Crystal record: SrLaPd6Au4 (Immm)

SrLaPd6Au4 was built from SrPd3Au2 (P6/mmm) by replacing 50% of the Sr by La in an ordered pattern.

Our DFT code relaxed the cell in r2SCAN, with our DFT code's soft PAW datasets, plane waves to 500 eV, Gaussian smearing of 0.1 eV. A copy was also relaxed with the hybrid HSE06 (our DFT code) and PBEsol (our DFT code).

Computing times, on virtual CPUs of a shared AMD EPYC server
Method | k-points | One run
r2SCAN (our DFT code) | 7×7×7 | 72 s on 2 CPUs
PBEsol (our DFT code) | 7×7×7 | 2.2 min on 1 CPU
r2SCAN+SOC (our DFT code) | 7×7×7 | 2.1 min on 6 CPUs
OFR2 (VASP) | 7×7×7 | not given
HSE06 (our DFT code) | 7×7×7 | 1.8 min on 16 CPUs
One run is the wall time to compute the 12-atom cell from scratch, at fixed geometry with those k-points, plus any analysis of its bands, orbitals and charges, which differs between methods.

HSE06 tends to make a metal's bands too wide and its moments too large, so a GGA is often nearer to measurement. The density of states is a broadened average over interpolated bands, and can be 20% or more from the value at the Fermi level itself. A review of the runs doubts the density of states, as the average over energy may be far from the value at the Fermi level itself, and can even change the other way.

The crystal is orthorhombic (Immm). Its primitive cell in POSCAR format:
SrLaPd6Au4
1.0
5.5109 0 0
-2.7554 4.7719 4.4646
-2.7554 -4.7719 4.4646
La Sr Pd Au
1 1 6 4
Direct
0 0 0
0.5 0.5 0.5
0.7495 0.2495 0.2495
0.2505 0.7505 0.7505
0.5 0.5 0
0 0 0.5
0 0.5 0
0.5 0 0.5
0 0.3325 0.6675
0.5 0.8337 0.1663
0.5 0.1663 0.8337
0 0.6675 0.3325

At 0 K, r2SCAN finds a vibration that is very soft or unstable, though PBEsol finds no imaginary vibration at the zone centre. Its r2SCAN energy of mixing from SrPd3Au2 and LaPd3Au2 in the P6/mmm structure is −7 meV/atom.

Property | r2SCAN | HSE06 | PBEsol
Formation energy (eV/atom) | −0.600 | −0.636 | −0.534
Volume per atom (Å³) | 19.57 | 19.70 | 19.02
Bulk modulus (GPa) | n/a | n/a | 133
Density of states within 0.4 eV of E_F (states/eV per atom) | 0.43 | 0.28 | 0.50
Shear modulus (GPa) | n/a | n/a | 54
Debye temperature from elasticity (K) | n/a | n/a | 266

It has no band gap in r2SCAN. It has none in HSE06 either.